Crystal record: In3BP2As2 (R3m)

In3BP2As2 was built from In3GaP2As2 (R3m; itself made from InP by substitution) by replacing Ga by B.

The DFT code relaxed the cell in PBE, with the DFT code's soft PAW datasets, plane waves to 420 eV, Gaussian smearing of 0.1 eV. A copy was also relaxed with the machine-learned potential PET-OMAD-S and r2SCAN.

Computing times, on virtual CPUs of a shared Intel Xeon (Granite Rapids) server
Method | k-points | One run
PBE | 10×10×10 | 2.8 min on 2 CPUs
r2SCAN | 10×10×10 | 2.6 min on 2 CPUs
PET-OMAD-S | n/a | under 1 s on 1 CPU
One run is the wall time to compute the 8-atom cell from scratch, at fixed geometry with those k-points, plus any analysis of its bands, orbitals and charges, which differs between methods.

The density of states is a broadened average over interpolated bands, and can be 20% or more from the value at the Fermi level itself. The formation energy's elemental references include orthorhombic P. The hardness isn't simulated, but is estimated as 0.151 times the shear modulus, by Teter's empirical rule. In tests on known covalent crystals, that was typically within 20% of the measured hardness, and at times 50% off. It leaves out the hardening of real samples by alloying, dopants and other defects.

The crystal is trigonal (R3m). Its primitive cell in POSCAR format:
In3BP2As2
1.0
-4.0703 0 0
2.0351 -3.5249 0
2.0351 1.175 13.4506
P B As In
2 1 2 3
Direct
0.3703 0.1852 0.5555
0.3958 0.6979 0.0937
0.4921 0.7461 0.2382
0.884 0.942 0.826
0.8571 0.4285 0.2856
0.0147 0.0073 0.022
0.4966 0.2483 0.7449
0.9894 0.4947 0.484

At 0 K, PBE finds no imaginary vibration at the zone centre.

Property | Method and value
Formation energy (eV/atom) | PBE gives 0.018, PET-OMAD-S gives 0.039
Volume per atom (Å³) | PBE gives 24.12, PET-OMAD-S gives 23.11, r2SCAN gives 23.50
Bulk modulus (GPa) | PBE gives 61, PET-OMAD-S gives 68, r2SCAN gives 70
Vickers hardness estimate (GPa) | PBE gives 4.2, PET-OMAD-S gives 4.2, r2SCAN gives 4.7
Density of states at E_F (states/eV per atom) | PBE gives 0.04, r2SCAN gives 0.02

It has no band gap in PBE.